Relaxed structures: MnBi2Te4

Biaxial strain was applied to MnBi2Te4 in the (0001) plane. Positive strain is tensile. The atoms and the rest of the lattice relaxed, so that the only stress is the imposed one.

MnBi2Te4 (R-3m), -3% biaxial strain in the (0001) plane, spin-polarized, relaxed in rev-vdW-DF2 (VASP):
{"group": "R-3m", "cell": {"a": 4.189, "c": 42.298}, "sites": [["Bi", "6c", 0, 0, 0.4223], ["Mn", "3a", 0, 0, 0], ["Te", "6c", 0, 0, 0.1324], ["Te", "6c", 0, 0, 0.2967]]}

MnBi2Te4 (R-3m), -1.5% biaxial strain in the (0001) plane, spin-polarized, relaxed in rev-vdW-DF2 (VASP):
{"group": "R-3m", "cell": {"a": 4.253, "c": 41.673}, "sites": [["Bi", "6c", 0, 0, 0.4225], ["Mn", "3a", 0, 0, 0], ["Te", "6c", 0, 0, 0.1324], ["Te", "6c", 0, 0, 0.2967]]}

MnBi2Te4 (R-3m), +1.5% biaxial strain in the (0001) plane, spin-polarized, relaxed in rev-vdW-DF2 (VASP):
{"group": "R-3m", "cell": {"a": 4.383, "c": 40.345}, "sites": [["Bi", "6c", 0, 0, 0.4229], ["Mn", "3a", 0, 0, 0], ["Te", "6c", 0, 0, 0.1326], ["Te", "6c", 0, 0, 0.2966]]}

MnBi2Te4 (R-3m), +3% biaxial strain in the (0001) plane, spin-polarized, relaxed in rev-vdW-DF2 (VASP):
{"group": "R-3m", "cell": {"a": 4.448, "c": 39.657}, "sites": [["Bi", "6c", 0, 0, 0.4231], ["Mn", "3a", 0, 0, 0], ["Te", "6c", 0, 0, 0.1327], ["Te", "6c", 0, 0, 0.2965]]}

MnBi2Te4 (R-3m), +3% biaxial strain in the (0001) plane, other dimensions held, spin-polarized, relaxed in rev-vdW-DF2 (VASP):
{"group": "R-3m", "cell": {"a": 4.448, "c": 41.026}, "sites": [["Bi", "6c", 0, 0, 0.4215], ["Mn", "3a", 0, 0, 0], ["Te", "6c", 0, 0, 0.1299], ["Te", "6c", 0, 0, 0.2971]]}
